Relaxed structures: CoPt2Ni

Films of CoPt2Ni with (100) faces were cut to different thicknesses. Each has the bulk's composition, and bare surfaces. Indices refer to the conventional cell of the ordered crystal (I4/mmm). On the tetragonal axes of the simpler crystal in which Co and Ni aren't told apart, (100) is of the type {110}. The in-plane lattice was held at the bulk's, and all atoms relaxed.

CoPt2Ni (I4/mmm), spin-polarized, relaxed in r2SCAN:
{"group": "I4/mmm", "cell": {"a": 3.828, "c": 7.245}, "sites": [["Co", "2a", 0, 0, 0], ["Ni", "2b", 0, 0, 0.5], ["Pt", "4d", 0, 0.5, 0.25]]}

The (100) surface of CoPt2Ni (I4/mmm), 3.8 Å film, spin-polarized, relaxed in r2SCAN:
8
Lattice="3.8279 0 0 0 7.2451 0 0 0 14.8863" pbc="T T F"
Pt 0 1.831 6.511
Co 1.914 3.623 6.536
Pt 0 5.415 6.511
Ni 1.914 0 6.596
Ni 0 3.623 8.29
Co 0 0 8.351
Pt 1.914 1.792 8.375
Pt 1.914 5.453 8.375

The (100) surface of CoPt2Ni (I4/mmm), 3.8 Å film, spin-polarized, relaxed in PBEsol:
8
Lattice="3.7725 0 0 0 7.2513 0 0 0 14.8863" pbc="T T F"
Pt 0 1.9 6.509
Pt 0 5.352 6.509
Ni 1.886 0 6.558
Co 1.886 3.626 6.72
Co 0 0 8.166
Ni 0 3.626 8.329
Pt 1.886 1.726 8.378
Pt 1.886 5.525 8.378

The (100) surface of CoPt2Ni (I4/mmm), 5.7 Å film, spin-polarized, relaxed in r2SCAN:
12
Lattice="3.8279 0 0 0 7.2451 0 0 0 16.7725" pbc="T T F"
Pt 0 1.833 6.495
Co 1.914 3.623 6.49
Pt 0 5.412 6.495
Ni 1.914 0 6.563
Co 0 0 8.386
Pt 1.914 1.796 8.386
Ni 0 3.623 8.386
Pt 1.914 5.449 8.386
Ni 1.914 0 10.21
Pt 0 1.833 10.278
Co 1.914 3.623 10.282
Pt 0 5.412 10.278

The (100) surface of CoPt2Ni (I4/mmm), 5.7 Å film, spin-polarized, relaxed in PBEsol:
12
Lattice="3.7725 0 0 0 7.2513 0 0 0 16.7725" pbc="T T F"
Pt 0 1.833 6.523
Pt 0 5.419 6.523
Ni 1.886 0 6.603
Co 1.886 3.626 6.576
Co 0 0 8.386
Pt 1.886 1.821 8.386
Ni 0 3.626 8.386
Pt 1.886 5.431 8.386
Ni 1.886 0 10.17
Pt 0 1.833 10.25
Co 1.886 3.626 10.197
Pt 0 5.419 10.25

The (100) surface of CoPt2Ni (I4/mmm), 7.5 Å film, spin-polarized, relaxed in r2SCAN:
16
Lattice="3.8279 0 0 0 7.2451 0 0 0 18.6588" pbc="T T F"
Pt 0 1.827 6.485
Co 1.914 3.623 6.47
Pt 0 5.418 6.485
Ni 1.914 0 6.557
Co 0 0 8.295
Ni 0 3.623 8.349
Pt 1.914 1.815 8.373
Pt 1.914 5.43 8.373
Ni 1.914 0 10.31
Pt 0 1.808 10.285
Pt 0 5.437 10.285
Co 1.914 3.623 10.363
Ni 0 3.623 12.102
Co 0 0 12.188
Pt 1.914 1.795 12.174
Pt 1.914 5.45 12.174

The (100) surface of CoPt2Ni (I4/mmm), 7.5 Å film, spin-polarized, relaxed in PBEsol:
16
Lattice="3.7725 0 0 0 7.2513 0 0 0 18.6588" pbc="T T F"
Pt 0 1.858 6.517
Pt 0 5.393 6.517
Ni 1.886 0 6.61
Co 1.886 3.626 6.603
Co 0 0 8.287
Pt 1.886 1.82 8.397
Ni 0 3.626 8.376
Pt 1.886 5.431 8.397
Ni 1.886 0 10.283
Pt 0 1.805 10.262
Pt 0 5.446 10.262
Co 1.886 3.626 10.372
Ni 0 3.626 12.049
Co 0 0 12.056
Pt 1.886 1.767 12.142
Pt 1.886 5.484 12.142

The (100) surface of CoPt2Ni (I4/mmm), 9.4 Å film, spin-polarized, relaxed in r2SCAN:
20
Lattice="3.8279 0 0 0 7.2451 0 0 0 20.5451" pbc="T T F"
Ni 1.914 0 6.53
Pt 0 1.84 6.473
Co 1.914 3.623 6.475
Pt 0 5.405 6.473
Co 0 0 8.264
Pt 1.914 1.805 8.36
Ni 0 3.623 8.384
Pt 1.914 5.44 8.36
Ni 1.914 0 10.273
Pt 0 1.782 10.273
Co 1.914 3.623 10.273
Pt 0 5.463 10.273
Pt 1.914 1.805 12.185
Ni 0 3.623 12.161
Pt 1.914 5.44 12.185
Co 0 0 12.281
Ni 1.914 0 14.015
Pt 0 1.84 14.072
Co 1.914 3.623 14.07
Pt 0 5.405 14.072

The (100) surface of CoPt2Ni (I4/mmm), 9.4 Å film, spin-polarized, relaxed in PBEsol:
20
Lattice="3.7725 0 0 0 7.2513 0 0 0 20.5451" pbc="T T F"
Pt 0 1.858 6.518
Pt 0 5.393 6.518
Ni 1.886 0 6.602
Co 1.886 3.626 6.609
Co 0 0 8.311
Pt 1.886 1.807 8.396
Ni 0 3.626 8.388
Pt 1.886 5.444 8.396
Ni 1.886 0 10.273
Pt 0 1.798 10.273
Co 1.886 3.626 10.273
Pt 0 5.453 10.273
Pt 1.886 1.807 12.149
Pt 1.886 5.444 12.149
Co 0 0 12.234
Ni 0 3.626 12.157
Ni 1.886 0 13.943
Co 1.886 3.626 13.936
Pt 0 1.858 14.027
Pt 0 5.393 14.027
